Crystal record: MnFeCo2Si2 (P21/c)

This crystal was derived from MnCoSi (Pnma) by making a 2 + 2 superlattice of Mn and Fe (010) planes.

How was it computed?
We optimised the atoms and lattice with plane-wave PBEsol, keeping the symmetry. For comparison we relaxed it with the machine-learned potential PET-OMat-S and r2SCAN.

Computing times, on virtual CPUs of a shared AMD EPYC server
Method | k-points | One run
PBEsol | 6×5×4 | 3.1 min on 2 CPUs
r2SCAN | 6×5×4 | 2.2 min on 4 CPUs
HSE06 | 6×5×4 | 3.8 min on 16 CPUs
PET-OMat-S | n/a | under 1 s on 1 CPU
PBEsol+DMFT (w2dynamics) | 6×6×6 | not given
One run is the wall time to compute the 24-atom cell from scratch, at fixed geometry with those k-points, plus any analysis of its bands, orbitals and charges, which differs between methods. DMFT's k-points and times are for primitive cells, which can have fewer atoms, and one run covers its bands and all the iterations of its loop.

The formation energy's elemental references include antiferromagnetic fcc Mn. The density of states is a broadened average over interpolated bands, and can be 20% or more from the value at the Fermi level itself. The spins were started parallel, and another order may lie lower.

What does the calculation predict?
Property | Method and value
Formation energy (eV/atom) | PBEsol gives −0.467, PET-OMat-S gives −0.431, r2SCAN gives −0.381
Spin moment per atom (μB) | PBEsol gives 0.93, r2SCAN gives 1.11
Volume per atom (Å³) | PBEsol gives 11.19, PET-OMat-S gives 11.58, r2SCAN gives 11.62
Bulk modulus (GPa) | PET-OMat-S gives 170
Density of states within 0.4 eV of E_F (states/eV per atom) | PBEsol gives 0.76, r2SCAN gives 0.46

It has no band gap in PBEsol, and the states at the Fermi level are mainly Co d and Fe d. Dynamical mean-field theory (PBEsol+DMFT in w2dynamics; U = 7.3 eV and J = 0.88 eV on Co d; U = 6.6 eV and J = 0.82 eV on Fe d; U = 6 eV and J = 0.76 eV on Mn d) describes the paramagnet at 600 K. Such results depend on U and J. The paramagnet is a bad metal, in which d electrons of Mn scatter too strongly to form quasiparticles, so it has no mass enhancement. It has unscreened d moments of up to 2.8 μB.

What is known of its stability?
At 0 K, PET-OMat-S finds no imaginary vibration at the zone centre.

Where are the atoms?
data_MnFeCo2Si2
_symmetry_space_group_name_H-M 'P21/c'
_symmetry_Int_Tables_number 14
_cell_length_a 7.17
_cell_length_b 6.757
_cell_length_c 5.542
_cell_angle_alpha 90
_cell_angle_beta 90.16
_cell_angle_gamma 90
loop_
_atom_site_label
_atom_site_fract_x
_atom_site_fract_y
_atom_site_fract_z
Si1 0.6199 0.3813 0.2478
Si2 0.1314 0.3709 0.2378
Fe1 0.3766 0.1849 0.0277
Mn1 0.8736 0.184 0.0353
Co1 0.6263 0.0631 0.3509
Co2 0.1224 0.0535 0.341